Relaxed structures: SrPdCuAsSb

In SrPdCuAsSb, one As atom in 6 was replaced by P or Ge. All runs used one cell of 30 atoms, in which the atoms and the lattice relaxed.

SrPdCuAsSb (Cmme), relaxed in PBEsol (VASP):
{"group": "Cmme", "cell": {"a": 6.365, "b": 6.374, "c": 10.104}, "sites": [["As", "4b", 0.25, 0, 0.5], ["Cu", "4g", 0, 0.25, 0.6054], ["Pd", "4a", 0.25, 0, 0], ["Sb", "4g", 0, 0.25, 0.861], ["Sr", "4g", 0, 0.25, 0.2628]]}

P substituting for As in SrPdCuAsSb (Cmme), 1 in 6, relaxed in PBEsol (VASP):
{"group": "C222", "cell": {"a": 6.366, "b": 19.037, "c": 10.07}, "sites": [["As", "2c", 0, 0.5, 0.5], ["As", "4h", 0, 0.1681, 0.5], ["As", "4h", 0, 0.3353, 0.5], ["Cu", "4k", 0.25, 0.25, 0.6054], ["Cu", "8l", 0.2379, 0.0799, 0.3984], ["P", "2d", 0, 0, 0.5], ["Pd", "2a", 0, 0, 0], ["Pd", "2b", 0, 0.5, 0], ["Pd", "4g", 0, 0.1659, 0], ["Pd", "4g", 0, 0.3342, 0], ["Sb", "4k", 0.25, 0.25, 0.8616], ["Sb", "8l", 0.2498, 0.083, 0.1409], ["Sr", "4k", 0.25, 0.25, 0.2632], ["Sr", "8l", 0.2486, 0.0829, 0.7349]]}

Ge substituting for As in SrPdCuAsSb (Cmme), 1 in 6, relaxed in PBEsol (VASP):
{"group": "C222", "cell": {"a": 6.323, "b": 19.132, "c": 10.154}, "sites": [["As", "2c", 0, 0.5, 0.5], ["As", "4h", 0, 0.1641, 0.5], ["As", "4h", 0, 0.3337, 0.5], ["Cu", "4k", 0.25, 0.25, 0.605], ["Cu", "8l", 0.2477, 0.417, 0.3928], ["Ge", "2d", 0, 0, 0.5], ["Pd", "2a", 0, 0, 0], ["Pd", "2b", 0, 0.5, 0], ["Pd", "4g", 0, 0.1672, 0], ["Pd", "4g", 0, 0.3329, 0], ["Sb", "4k", 0.25, 0.25, 0.8598], ["Sb", "8l", 0.2495, 0.0834, 0.1387], ["Sr", "4k", 0.25, 0.25, 0.264], ["Sr", "8l", 0.2494, 0.4164, 0.7382]]}
